Computed properties of Cs2CaV4O12 (P4/mmm)

This crystal was built from Cs2SrV4O12 (P4/mmm) by replacing Sr by Ca.

Structure relaxed by r2SCAN in the program VASP. Also run on that structure: the hybrid PBE0 (VASP) and LDA+U (Quantum ESPRESSO; U = 2.25 eV on V 3d with atomic projectors). Relaxed separately: PBEsol (VASP).

Computing times, on virtual CPUs of a shared server
Method | k-points | One run
r2SCAN (VASP) | 3×3×4 | not given
r2SCAN (GPAW) | 3×3×4 | 32 min on 8 CPUs
PBEsol (VASP) | 3×3×4 | not given
LDA+U (Quantum ESPRESSO) | 3×3×4 | not given
TPSS (VASP) | 3×3×4 | not given
PBE0 (VASP) | 2×2×2 | not given
One run is the wall time to compute the 19-atom cell from scratch, at fixed geometry with those k-points, plus any analysis of its bands, orbitals and charges, which differs between methods.

Property | Method and value
Band gap (eV) | r2SCAN gives 2.82, PBE0 gives 4.73, PBEsol gives 2.45, LDA+U gives 2.49
Formation energy (eV/atom) | r2SCAN gives −2.706, PBEsol gives −2.547
Volume per atom (Å³) | r2SCAN gives 17.71, PBEsol gives 17.43
Harmonic-mean electron mass (m_e) | r2SCAN gives 2.275, PBEsol gives 2.096
Harmonic-mean hole mass (m_e) | r2SCAN gives 2.76, PBEsol gives 2.64

In r2SCAN the gap is direct; the valence edge is mainly O p; the conduction edge is mainly V d.

At 0 K, the machine-learned potential SevenNet-0 finds no imaginary vibration in a supercell of 38 atoms.

data_Cs2CaV4O12
_symmetry_space_group_name_H-M 'P4/mmm'
_symmetry_Int_Tables_number 123
_cell_length_a 7.786
_cell_length_b 7.786
_cell_length_c 5.551
_cell_angle_alpha 90
_cell_angle_beta 90
_cell_angle_gamma 90
loop_
_atom_site_label
_atom_site_fract_x
_atom_site_fract_y
_atom_site_fract_z
O1 0.3124 0.3124 0.2443
O2 0 0.2671 0
V1 0.2273 0.2273 0
Ca1 0.5 0.5 0.5
Cs1 0 0.5 0.5